Monoclinic Ag5FeGe2O8 from first principles

The starting structure is that of Li5AlSi2O8 (C2), with Al replaced by Fe, Li replaced by Ag, and Si replaced by Ge.

Method
VASP relaxed the atoms and the lattice in PBE+U, with PBE PAW potentials (O, Fe_pv, Ge_d, Ag), a 520 eV cutoff, Gaussian smearing of 0.05 eV, U = 5.3 eV on Fe d and 4×4×3 k-points along the computed cell's own vectors. r2SCAN was run once at that geometry, with no U, from the same starting spins. The spins are collinear and spin–orbit coupling is left out, so no moment has an orbital part. An atom's moment is the part within a sphere round it, so the atoms' moments needn't add up to the cell's. In a test, such moments on V to Ni lay typically 0.2 to 0.4 μB from measured ordered moments.

Computing times, on virtual CPUs of a shared server
Method | k-points | Work | Runs | Total CPU time
PBE+U (VASP) | 4×4×3 | 1 cell of 16 atoms, relaxed | 6 | 78 min
r2SCAN (VASP) | 4×4×3 | 1 cell of 16 atoms, fixed geometry | 1 | 31 min
A total includes any relaxation, mostly from another method's geometry, and further runs for band edges, spin states, other properties or references, whose cells and meshes can differ.

A machine-learned potential finds that the relaxed structure, once disturbed, distorts and gains about 34 meV per atom or more. In a metal, r2SCAN tends to overstate moments. The PBE+U formation energy is against the pure elements, each relaxed by the same method but with no U on Fe. It includes the fitted corrections of Wang et al. (2021) that the Materials Project uses: −0.687 eV for each O and −2.256 eV for each Fe. In a test on known compounds, such values lay typically 0.05 eV per atom from measured enthalpies, and over 0.18 in one case of ten. It doesn't show whether the crystal is stable against other compounds.

Structure
The crystal is monoclinic (C2). Its 16-atom cell in fractional coordinates:
a, b, c = 5.826, 5.826, 7.202 Å; α, β, γ = 87.91°, 87.91°, 94.62°
O 0.7313 0.1053 0.7015
O 0.1241 0.8511 0.7358
O 0.1489 0.8759 0.2642
O 0.8947 0.2687 0.2985
O 0.6897 0.6769 0.9343
O 0.727 0.6403 0.5418
O 0.3597 0.273 0.4582
O 0.3231 0.3103 0.0657
Fe 0.6865 0.3135 0.5
Ge 0.8221 0.8153 0.7326
Ge 0.1847 0.1779 0.2674
Ag 0.7295 0.2705 0
Ag 0.3142 0.6858 0.5
Ag 0.2916 0.7084 0
Ag 0.2217 0.2487 0.7774
Ag 0.7513 0.7783 0.2226

Spin moments in μB, in the same order of atoms:
PBE+U: 0.13 0.02 0.02 0.13 0.01 0.10 0.10 0.01 4.23 0.02 0.02 0.02 0.02 0.01 0.01 0.01
r2SCAN: 0.17 0.02 0.02 0.17 0.02 0.14 0.14 0.02 4.02 0.02 0.02 0.03 0.02 0.01 0.01 0.01

Results
Net spin moment of the 16-atom cell: PBE+U gives 5.01 μB, r2SCAN gives 5.00 μB
Formation energy: PBE+U gives −1.131 eV/atom
Volume: PBE+U gives 15.21 Å³ per atom

In PBE+U the state given has parallel spins, and no gap or one of under 0.1 eV. Its spins started with sizes of 5 μB on Fe. The crystal was relaxed from a start with parallel spins. No other order was tried, so the true one is left open. The relaxation kept the symmetry of the atoms and their starting spins. Any distortions of under 0.02 Å were then averaged out.